Relaxed structures: FePd

In FePd, one Fe atom in 16 was replaced by Mn, Co or Ru. All runs used one cell of 32 atoms, in which the atoms and the lattice relaxed.

Mn substituting for Fe in FePd (R-3m), 1 in 16, spin-polarized, relaxed in PBE:
{"group": "R-3m", "cell": {"a": 10.919, "c": 13.034}, "sites": [["Fe", "9e", 0, 0.5, 0], ["Fe", "18f", 0, 0.2569, 0], ["Fe", "18h", 0.0823, 0.1647, 0.6675], ["Mn", "3a", 0, 0, 0], ["Pd", "3b", 0, 0, 0.5], ["Pd", "9d", 0, 0.5, 0.5], ["Pd", "18g", 0, 0.2491, 0.5], ["Pd", "18h", 0.084, 0.168, 0.1653]]}

Co substituting for Fe in FePd (R-3m), 1 in 16, spin-polarized, relaxed in PBE:
{"group": "R-3m", "cell": {"a": 10.873, "c": 13.038}, "sites": [["Co", "3a", 0, 0, 0], ["Fe", "9e", 0, 0.5, 0], ["Fe", "18f", 0, 0.2476, 0], ["Fe", "18h", 0.0837, 0.1675, 0.6665], ["Pd", "3b", 0, 0, 0.5], ["Pd", "9d", 0, 0.5, 0.5], ["Pd", "18g", 0, 0.2502, 0.5], ["Pd", "18h", 0.083, 0.1661, 0.1671]]}

Ru substituting for Fe in FePd (R-3m), 1 in 16, spin-polarized, relaxed in PBE:
{"group": "R-3m", "cell": {"a": 10.884, "c": 13.104}, "sites": [["Fe", "9e", 0, 0.5, 0], ["Fe", "18f", 0, 0.2487, 0], ["Fe", "18h", 0.0839, 0.1678, 0.666], ["Pd", "3b", 0, 0, 0.5], ["Pd", "9d", 0, 0.5, 0.5], ["Pd", "18g", 0, 0.25, 0.5], ["Pd", "18h", 0.0834, 0.1669, 0.1698], ["Ru", "3a", 0, 0, 0]]}
